Relaxed structures: BaFe2P2

Biaxial strain was applied to BaFe2P2 in the (100) plane. Positive strain is tensile. The atoms and the rest of the lattice relaxed, so that the only stress is the imposed one.

BaFe2P2 (I4/mmm), -1% biaxial strain in the (100) plane, relaxed in PBEsol (GPAW):
{"group": "Immm", "cell": {"a": 3.75, "b": 3.813, "c": 12.012}, "sites": [["Ba", "2a", 0, 0, 0], ["Fe", "4j", 0, 0.5, 0.2511], ["P", "4i", 0, 0, 0.3412]]}

BaFe2P2 (I4/mmm), -2% biaxial strain in the (100) plane, relaxed in PBEsol (GPAW):
{"group": "Immm", "cell": {"a": 3.712, "b": 3.838, "c": 11.891}, "sites": [["Ba", "2a", 0, 0, 0], ["Fe", "4j", 0, 0.5, 0.2521], ["P", "4i", 0, 0, 0.342]]}

BaFe2P2 (I4/mmm), -3% biaxial strain in the (100) plane, relaxed in PBEsol (GPAW):
{"group": "Immm", "cell": {"a": 3.674, "b": 3.862, "c": 11.77}, "sites": [["Ba", "2a", 0, 0, 0], ["Fe", "4j", 0, 0.5, 0.2532], ["P", "4i", 0, 0, 0.3428]]}

BaFe2P2 (I4/mmm), -3% biaxial strain in the (100) plane, other dimensions held, relaxed in PBEsol (GPAW):
{"group": "Immm", "cell": {"a": 3.674, "b": 3.788, "c": 11.77}, "sites": [["Ba", "2a", 0, 0, 0], ["Fe", "4j", 0, 0.5, 0.252], ["P", "4i", 0, 0, 0.3438]]}
